Relaxed structures: WSi4C5

In WSi4C5, every Si atom was replaced by V or Sn. Each began in the structure of WSi4C5, and the atoms and the lattice relaxed within its symmetry.

WSi4C5 (P3m1), relaxed in r2SCAN (VASP):
{"group": "P3m1", "cell": {"a": 3.09, "c": 13.129}, "sites": [["C", "1a", 0, 0, 0.566], ["C", "1a", 0, 0, 0.9498], ["C", "1b", "1/3", "2/3", 0.1411], ["C", "1b", "1/3", "2/3", 0.758], ["C", "1c", "2/3", "1/3", 0.3321], ["Si", "1a", 0, 0, 0.8042], ["Si", "1b", "1/3", "2/3", 0.6118], ["Si", "1b", "1/3", "2/3", 0.9958], ["Si", "1c", "2/3", "1/3", 0.187], ["W", "1a", 0, 0, 0.4043]]}

WSi4C5 (P3m1), relaxed in PBEsol (Quantum ESPRESSO):
{"group": "P3m1", "cell": {"a": 3.085, "c": 13.119}, "sites": [["C", "1a", 0, 0, 0.5652], ["C", "1a", 0, 0, 0.9497], ["C", "1b", "1/3", "2/3", 0.1412], ["C", "1b", "1/3", "2/3", 0.7577], ["C", "1c", "2/3", "1/3", 0.3326], ["Si", "1a", 0, 0, 0.8041], ["Si", "1b", "1/3", "2/3", 0.6116], ["Si", "1b", "1/3", "2/3", 0.9958], ["Si", "1c", "2/3", "1/3", 0.1873], ["W", "1a", 0, 0, 0.4048]]}

WSi4C5 (P3m1), relaxed in rMS-RPBEl (VASP):
{"group": "P3m1", "cell": {"a": 3.101, "c": 13.191}, "sites": [["C", "1a", 0, 0, 0.5658], ["C", "1a", 0, 0, 0.9498], ["C", "1b", "1/3", "2/3", 0.1412], ["C", "1b", "1/3", "2/3", 0.7577], ["C", "1c", "2/3", "1/3", 0.3323], ["Si", "1a", 0, 0, 0.8041], ["Si", "1b", "1/3", "2/3", 0.6115], ["Si", "1b", "1/3", "2/3", 0.9958], ["Si", "1c", "2/3", "1/3", 0.1872], ["W", "1a", 0, 0, 0.4047]]}

WV4C5 (P3m1), unstable to distortion according to a learned potential, relaxed in PBEsol (Quantum ESPRESSO):
{"group": "P3m1", "cell": {"a": 3.446, "c": 9.929}, "sites": [["C", "1a", 0, 0, 0.572], ["C", "1a", 0, 0, 0.989], ["C", "1b", "1/3", "2/3", 0.1925], ["C", "1b", "1/3", "2/3", 0.7722], ["C", "1c", "2/3", "1/3", 0.378], ["V", "1a", 0, 0, 0.7742], ["V", "1b", "1/3", "2/3", 0.578], ["V", "1b", "1/3", "2/3", 0.9699], ["V", "1c", "2/3", "1/3", 0.1625], ["W", "1a", 0, 0, 0.3617]]}

WV4C5 (P3m1), unstable to distortion according to a learned potential, relaxed in rMS-RPBEl (VASP):
{"group": "P3m1", "cell": {"a": 3.478, "c": 10.047}, "sites": [["C", "1a", 0, 0, 0.572], ["C", "1a", 0, 0, 0.9876], ["C", "1b", "1/3", "2/3", 0.1916], ["C", "1b", "1/3", "2/3", 0.7719], ["C", "1c", "2/3", "1/3", 0.3781], ["V", "1a", 0, 0, 0.7737], ["V", "1b", "1/3", "2/3", 0.5776], ["V", "1b", "1/3", "2/3", 0.9696], ["V", "1c", "2/3", "1/3", 0.1646], ["W", "1a", 0, 0, 0.3634]]}

WSn4C5 (P3m1), relaxed in PBEsol (Quantum ESPRESSO):
{"group": "P3m1", "cell": {"a": 3.478, "c": 14.546}, "sites": [["C", "1a", 0, 0, 0.5402], ["C", "1a", 0, 0, 0.9494], ["C", "1b", "1/3", "2/3", 0.1505], ["C", "1b", "1/3", "2/3", 0.7475], ["C", "1c", "2/3", "1/3", 0.3578], ["Sn", "1a", 0, 0, 0.8001], ["Sn", "1b", "1/3", "2/3", 0.0017], ["Sn", "1b", "1/3", "2/3", 0.5974], ["Sn", "1c", "2/3", "1/3", 0.2037], ["W", "1a", 0, 0, 0.4018]]}

WSn4C5 (P3m1), relaxed in rMS-RPBEl (VASP):
{"group": "P3m1", "cell": {"a": 3.508, "c": 14.68}, "sites": [["C", "1a", 0, 0, 0.5394], ["C", "1a", 0, 0, 0.9494], ["C", "1b", "1/3", "2/3", 0.1506], ["C", "1b", "1/3", "2/3", 0.7472], ["C", "1c", "2/3", "1/3", 0.3588], ["Sn", "1a", 0, 0, 0.8001], ["Sn", "1b", "1/3", "2/3", 0.0017], ["Sn", "1b", "1/3", "2/3", 0.5969], ["Sn", "1c", "2/3", "1/3", 0.2041], ["W", "1a", 0, 0, 0.4019]]}
